Relaxed structures: NaTaO3

In NaTaO3, a fraction x of the Ta atoms was replaced by Sb. Every composition used one cell of 20 atoms with 4 of these sites, and the atoms and the lattice relaxed.

NaTaO3 (Pnma), relaxed in r2SCAN (VASP):
{"group": "Pnma", "cell": {"a": 5.521, "b": 7.779, "c": 5.461}, "sites": [["Na", "4c", 0.0238, 0.25, 0.0016], ["O", "4c", 0.0145, 0.75, 0.4307], ["O", "8d", 0.2111, 0.5353, 0.7898], ["Ta", "4b", 0, 0, 0.5]]}

Na4Ta3SbO12 (P-1), relaxed in r2SCAN (VASP):
{"group": "P-1", "cell": {"a": 5.437, "b": 5.509, "c": 7.75, "alpha": 89.93, "beta": 89.97, "gamma": 90.0}, "sites": [["Na", "2i", 0.0055, 0.0305, 0.753], ["Na", "2i", 0.4956, 0.5306, 0.7468], ["O", "2i", 0.0716, 0.5145, 0.2502], ["O", "2i", 0.2083, 0.7907, 0.9644], ["O", "2i", 0.2114, 0.7882, 0.5394], ["O", "2i", 0.29, 0.2876, 0.5389], ["O", "2i", 0.2914, 0.2901, 0.963], ["O", "2i", 0.4247, 0.017, 0.2506], ["Sb", "1f", 0.5, 0, 0.5], ["Ta", "1c", 0, 0.5, 0], ["Ta", "1d", 0.5, 0, 0], ["Ta", "1g", 0, 0.5, 0.5]]}

Na2TaSbO6 (P21/c), relaxed in r2SCAN (VASP):
{"group": "P2_1/c", "cell": {"a": 5.421, "b": 5.496, "c": 9.438, "beta": 125.05}, "sites": [["Na", "4e", 0.2575, 0.5328, 0.7508], ["O", "4e", 0.1739, 0.5164, 0.2496], ["O", "4e", 0.2468, 0.2106, 0.0385], ["O", "4e", 0.3295, 0.71, 0.0391], ["Sb", "2c", 0, 0, 0.5], ["Ta", "2b", 0.5, 0, 0]]}

Na4TaSb3O12 (P-1), relaxed in PBE (VASP):
{"group": "P-1", "cell": {"a": 5.485, "b": 5.548, "c": 7.805, "alpha": 90.09, "beta": 90.02, "gamma": 90.02}, "sites": [["Na", "2i", 0.0086, 0.9673, 0.7513], ["Na", "2i", 0.4951, 0.4667, 0.752], ["O", "2i", 0.0751, 0.4852, 0.2499], ["O", "2i", 0.2022, 0.2042, 0.5442], ["O", "2i", 0.2121, 0.2138, 0.9624], ["O", "2i", 0.2879, 0.7131, 0.9611], ["O", "2i", 0.2977, 0.7048, 0.547], ["O", "2i", 0.4121, 0.9757, 0.2502], ["Sb", "1d", 0.5, 0, 0], ["Sb", "1f", 0.5, 0, 0.5], ["Sb", "1g", 0, 0.5, 0.5], ["Ta", "1c", 0, 0.5, 0]]}

Na4TaSb3O12 (P-1), relaxed in r2SCAN (VASP):
{"group": "P-1", "cell": {"a": 5.402, "b": 5.477, "c": 7.7, "alpha": 90.1, "beta": 90.02, "gamma": 90.0}, "sites": [["Na", "2i", 0.0079, 0.9641, 0.7514], ["Na", "2i", 0.4942, 0.4637, 0.7515], ["O", "2i", 0.0775, 0.4831, 0.2508], ["O", "2i", 0.203, 0.2049, 0.5446], ["O", "2i", 0.2088, 0.209, 0.961], ["O", "2i", 0.2929, 0.71, 0.9603], ["O", "2i", 0.2971, 0.7055, 0.5463], ["O", "2i", 0.4131, 0.9765, 0.2503], ["Sb", "1d", 0.5, 0, 0], ["Sb", "1f", 0.5, 0, 0.5], ["Sb", "1g", 0, 0.5, 0.5], ["Ta", "1c", 0, 0.5, 0]]}

NaSbO3 (Pnma), relaxed in PBE (VASP) (doubtful):
{"group": "Pnma", "cell": {"a": 5.54, "b": 7.795, "c": 5.476}, "sites": [["Na", "4c", 0.0392, 0.25, 0.0082], ["O", "4c", 0.0256, 0.75, 0.4099], ["O", "8d", 0.2047, 0.5464, 0.798], ["Sb", "4b", 0, 0, 0.5]]}
